Relaxed structures: Mg2ScSn3

Films of Mg2ScSn3 with (010) faces were cut to different thicknesses. Each has the bulk's composition, and bare surfaces. Indices refer to the conventional cell of the ordered crystal (Cmmm). On the tetragonal axes of the simpler crystal in which Mg and Sc aren't told apart, (010) is of the type {110}. The in-plane lattice was held at the bulk's, and all atoms relaxed.

Mg2ScSn3 (Cmmm), relaxed in PBEsol (VASP):
{"group": "Cmmm", "cell": {"a": 4.49, "b": 14.344, "c": 4.189}, "sites": [["Mg", "4i", 0, 0.3335, 0], ["Sc", "2a", 0, 0, 0], ["Sn", "2c", 0, 0.5, 0.5], ["Sn", "4j", 0, 0.165, 0.5]]}

Mg2ScSn3 (Cmmm), relaxed in LDA (our DFT code):
{"group": "Cmmm", "cell": {"a": 4.439, "b": 14.197, "c": 4.137}, "sites": [["Mg", "4i", 0, 0.3337, 0], ["Sc", "2a", 0, 0, 0], ["Sn", "2c", 0, 0.5, 0.5], ["Sn", "4j", 0, 0.165, 0.5]]}

Mg2ScSn3 (Cmmm), relaxed in BEEF-vdW (VASP):
{"group": "Cmmm", "cell": {"a": 4.579, "b": 14.592, "c": 4.251}, "sites": [["Mg", "4i", 0, 0.3337, 0], ["Sc", "2a", 0, 0, 0], ["Sn", "2c", 0, 0.5, 0.5], ["Sn", "4j", 0, 0.1653, 0.5]]}

Mg2ScSn3 (Cmmm), relaxed in r2SCAN+D3(BJ)-ATM (our DFT code):
{"group": "Cmmm", "cell": {"a": 4.494, "b": 14.348, "c": 4.198}, "sites": [["Mg", "4i", 0, 0.3326, 0], ["Sc", "2a", 0, 0, 0], ["Sn", "2c", 0, 0.5, 0.5], ["Sn", "4j", 0, 0.1657, 0.5]]}

The (010) surface of Mg2ScSn3 (Cmmm), 7.1 Å film, relaxed in r2SCAN (our DFT code):
6
Lattice="4.2176 0 0 0 4.513 0 0 0 17.7566" pbc="T T F"
Mg 0 0 6.479
Sn 2.109 2.257 6.513
Sn 2.109 0 8.878
Sc 0 2.257 8.878
Sn 2.109 2.257 11.243
Mg 0 0 11.277

The (010) surface of Mg2ScSn3 (Cmmm), 7.1 Å film, relaxed in PBEsol (VASP):
6
Lattice="4.1895 0 0 0 4.489 0 0 0 17.7566" pbc="T T F"
Mg 0 0 6.491
Sn 2.095 2.245 6.532
Sn 2.095 0 8.878
Sc 0 2.245 8.878
Sn 2.095 2.245 11.225
Mg 0 0 11.266

The (010) surface of Mg2ScSn3 (Cmmm), 7.1 Å film, relaxed in LDA (our DFT code):
6
Lattice="4.1385 0 0 0 4.4377 0 0 0 17.7566" pbc="T T F"
Mg 0 0 6.509
Sn 2.069 2.219 6.568
Sn 2.069 0 8.878
Sc 0 2.219 8.878
Mg 0 0 11.247
Sn 2.069 2.219 11.189

The (010) surface of Mg2ScSn3 (Cmmm), 7.1 Å film, relaxed in BEEF-vdW (VASP):
6
Lattice="4.2513 0 0 0 4.5802 0 0 0 17.7566" pbc="T T F"
Sn 2.126 2.29 6.441
Mg 0 0 6.487
Sn 2.126 0 8.878
Sc 0 2.29 8.878
Mg 0 0 11.269
Sn 2.126 2.29 11.315

The (010) surface of Mg2ScSn3 (Cmmm), 7.1 Å film, relaxed in r2SCAN+D3(BJ)-ATM (our DFT code):
6
Lattice="4.1978 0 0 0 4.4937 0 0 0 17.7566" pbc="T T F"
Mg 0 0 6.483
Sn 2.099 2.247 6.517
Sn 2.099 0 8.878
Sc 0 2.247 8.878
Sn 2.099 2.247 11.239
Mg 0 0 11.274

The (010) surface of Mg2ScSn3 (Cmmm), 14.3 Å film, relaxed in r2SCAN (our DFT code):
12
Lattice="4.2176 0 0 0 4.513 0 0 0 24.8876" pbc="T T F"
Mg 0 0 6.534
Sn 2.109 2.257 6.518
Sn 2.109 0 8.812
Sc 0 2.257 8.99
Mg 0 0 11.279
Sn 2.109 2.257 11.271
Sn 2.109 0 13.616
Mg 0 2.257 13.609
Sc 0 0 15.898
Sn 2.109 2.257 16.075
Sn 2.109 0 18.369
Mg 0 2.257 18.354

The (010) surface of Mg2ScSn3 (Cmmm), 14.3 Å film, relaxed in PBEsol (VASP):
12
Lattice="4.1895 0 0 0 4.489 0 0 0 24.8876" pbc="T T F"
Mg 0 0 6.56
Sn 2.095 2.245 6.579
Sn 2.095 0 8.855
Sc 0 2.245 9
Mg 0 0 11.271
Sn 2.095 2.245 11.273
Sn 2.095 0 13.614
Mg 0 2.245 13.616
Sc 0 0 15.887
Sn 2.095 2.245 16.033
Sn 2.095 0 18.309
Mg 0 2.245 18.328

The (010) surface of Mg2ScSn3 (Cmmm), 14.3 Å film, relaxed in LDA (our DFT code):
12
Lattice="4.1385 0 0 0 4.4377 0 0 0 24.8876" pbc="T T F"
Mg 0 0 6.615
Sn 2.069 2.219 6.648
Sn 2.069 0 8.887
Sc 0 2.219 9.044
Mg 0 0 11.28
Sn 2.069 2.219 11.287
Sn 2.069 0 13.601
Mg 0 2.219 13.608
Sc 0 0 15.844
Sn 2.069 2.219 16
Sn 2.069 0 18.24
Mg 0 2.219 18.273

The (010) surface of Mg2ScSn3 (Cmmm), 14.3 Å film, relaxed in BEEF-vdW (VASP):
12
Lattice="4.2513 0 0 0 4.5802 0 0 0 24.8876" pbc="T T F"
Sn 2.126 2.29 6.432
Mg 0 0 6.515
Sn 2.126 0 8.796
Sc 0 2.29 8.947
Mg 0 0 11.252
Sn 2.126 2.29 11.257
Sn 2.126 0 13.63
Mg 0 2.29 13.636
Sc 0 0 15.941
Sn 2.126 2.29 16.092
Mg 0 2.29 18.373
Sn 2.126 0 18.455

The (010) surface of Mg2ScSn3 (Cmmm), 14.3 Å film, relaxed in r2SCAN+D3(BJ)-ATM (our DFT code):
12
Lattice="4.1978 0 0 0 4.4937 0 0 0 24.8876" pbc="T T F"
Sn 2.099 2.247 6.546
Mg 0 0 6.56
Sn 2.099 0 8.836
Sc 0 2.247 9.012
Mg 0 0 11.287
Sn 2.099 2.247 11.281
Sn 2.099 0 13.607
Mg 0 2.247 13.6
Sc 0 0 15.876
Sn 2.099 2.247 16.052
Sn 2.099 0 18.342
Mg 0 2.247 18.327

The (010) surface of Mg2ScSn3 (Cmmm), 21.4 Å film, relaxed in r2SCAN (our DFT code):
18
Lattice="4.2176 0 0 0 4.513 0 0 0 32.0187" pbc="T T F"
Mg 0 0 6.493
Sn 2.109 2.257 6.505
Sn 2.109 0 8.792
Sc 0 2.257 8.935
Mg 0 0 11.241
Sn 2.109 2.257 11.24
Sn 2.109 0 13.626
Mg 0 2.257 13.603
Sc 0 0 16.009
Sn 2.109 2.257 16.009
Sn 2.109 0 18.393
Mg 0 2.257 18.416
Mg 0 0 20.778
Sn 2.109 2.257 20.779
Sc 0 2.257 23.083
Sn 2.109 0 23.227
Mg 0 0 25.525
Sn 2.109 2.257 25.514

The (010) surface of Mg2ScSn3 (Cmmm), 21.4 Å film, relaxed in PBEsol (VASP):
18
Lattice="4.1895 0 0 0 4.489 0 0 0 32.0187" pbc="T T F"
Mg 0 0 6.549
Sn 2.095 2.245 6.583
Sn 2.095 0 8.852
Sc 0 2.245 8.978
Mg 0 0 11.261
Sn 2.095 2.245 11.269
Sn 2.095 0 13.647
Mg 0 2.245 13.633
Sc 0 0 16.009
Sn 2.095 2.245 16.009
Sn 2.095 0 18.372
Mg 0 2.245 18.386
Sn 2.095 2.245 20.75
Mg 0 0 20.758
Sc 0 2.245 23.041
Sn 2.095 0 23.166
Sn 2.095 2.245 25.435
Mg 0 0 25.47

The (010) surface of Mg2ScSn3 (Cmmm), 21.4 Å film, relaxed in LDA (our DFT code):
18
Lattice="4.1385 0 0 0 4.4377 0 0 0 32.0187" pbc="T T F"
Mg 0 0 6.641
Sn 2.069 2.219 6.688
Sn 2.069 0 8.926
Sc 0 2.219 9.06
Mg 0 0 11.31
Sn 2.069 2.219 11.322
Sn 2.069 0 13.675
Mg 0 2.219 13.663
Sc 0 0 16.009
Sn 2.069 2.219 16.009
Sn 2.069 0 18.343
Mg 0 2.219 18.356
Mg 0 0 20.709
Sn 2.069 2.219 20.697
Sc 0 2.219 22.959
Sn 2.069 0 23.093
Sn 2.069 2.219 25.33
Mg 0 0 25.378

The (010) surface of Mg2ScSn3 (Cmmm), 21.4 Å film, relaxed in BEEF-vdW (VASP):
18
Lattice="4.2513 0 0 0 4.5802 0 0 0 32.0187" pbc="T T F"
Mg 0 0 6.429
Sn 2.126 2.29 6.377
Sn 2.126 0 8.729
Sc 0 2.29 8.855
Mg 0 0 11.173
Sn 2.126 2.29 11.189
Sn 2.126 0 13.604
Mg 0 2.29 13.597
Sc 0 0 16.009
Sn 2.126 2.29 16.009
Sn 2.126 0 18.415
Mg 0 2.29 18.422
Mg 0 0 20.846
Sn 2.126 2.29 20.83
Sc 0 2.29 23.164
Sn 2.126 0 23.29
Mg 0 0 25.589
Sn 2.126 2.29 25.642

The (010) surface of Mg2ScSn3 (Cmmm), 21.4 Å film, relaxed in r2SCAN+D3(BJ)-ATM (our DFT code):
18
Lattice="4.1978 0 0 0 4.4937 0 0 0 32.0187" pbc="T T F"
Mg 0 0 6.544
Sn 2.099 2.247 6.555
Sn 2.099 0 8.839
Sc 0 2.247 8.983
Mg 0 0 11.275
Sn 2.099 2.247 11.275
Sn 2.099 0 13.641
Mg 0 2.247 13.618
Sc 0 0 16.009
Sn 2.099 2.247 16.009
Sn 2.099 0 18.377
Mg 0 2.247 18.401
Mg 0 0 20.743
Sn 2.099 2.247 20.744
Sc 0 2.247 23.036
Sn 2.099 0 23.179
Mg 0 0 25.475
Sn 2.099 2.247 25.464
